Crystal record: HfTiSi4N8 (Pm)

This crystal was modelled from GeSi2N4 (Pm; itself made from Si3N4 by substitution) by replacing 50% of the Ge by Hf in an ordered pattern, then replacing Ge by Ti.

The DFT code relaxed the cell in PBEsol, with the DFT code's soft PAW datasets, plane waves to 420 eV, Gaussian smearing of 0.02 eV. That geometry also served for the hybrid HSE06. A copy was also relaxed with the machine-learned potential PET-OMAD-S.

Computing times, on virtual CPUs of a shared Intel Xeon (Granite Rapids) server
Method | k-points | One run
PBEsol | 4×8×4 | 2.6 min on 1 CPU
r2SCAN+rVV10 | 4×8×4 | 86 s on 1 CPU
HSE06 | 2×4×2 | 2.1 min on 1 CPU
PET-OMAD-S | n/a | under 1 s on 1 CPU
One run is the wall time to compute the 14-atom cell from scratch, at fixed geometry with those k-points, plus any analysis of its bands, orbitals and charges, which differs between methods.

The HSE06 k-mesh misses a band edge, which was reached by a step of 0.22 eV along the PBEsol bands. In PBEsol, the valence edge lies off the points of symmetry and was only roughly located, which at times puts the hole mass 10% or more off.

The crystal is monoclinic (Pm). Its primitive cell in fractional coordinates:
a, b, c = 7.789, 3.019, 7.774 Å; α, β, γ = 90°, 115.2°, 90°
N 0.6754 0 0.3336
N 0.2992 0.5 0.6388
N 0.999 0 0.6972
N 0.6802 0.5 0.6408
N 0.3696 0.5 0.0427
N 0.706 0 0.0056
N 0.9795 0.5 0.3009
N 0.3008 0 0.3214
Si 0.7511 0 0.5784
Si 0.8464 0 0.2452
Si 0.4318 0 0.183
Si 0.228 0.5 0.395
Hf 0.5772 0.5 0.841
Ti 0.1558 0.5 0.7764

Band gap (eV): PBEsol gives 1.94, HSE06 gives 3.24
Formation energy (eV/atom): PBEsol gives −1.183, PET-OMAD-S gives −1.231
Volume per atom (Å³): PBEsol gives 11.81, PET-OMAD-S gives 11.82
Bulk modulus (GPa): PET-OMAD-S gives 170
Harmonic-mean hole mass (m_e): PBEsol gives 1.28

In PBEsol the gap is indirect; the valence edge is mainly N p; the conduction edge is mainly Ti d. The tight-binding model GFN1-xTB has no result, as it failed a test of convergence.

At 0 K, PET-OMAD-S finds no imaginary vibration in a supercell of 56 atoms.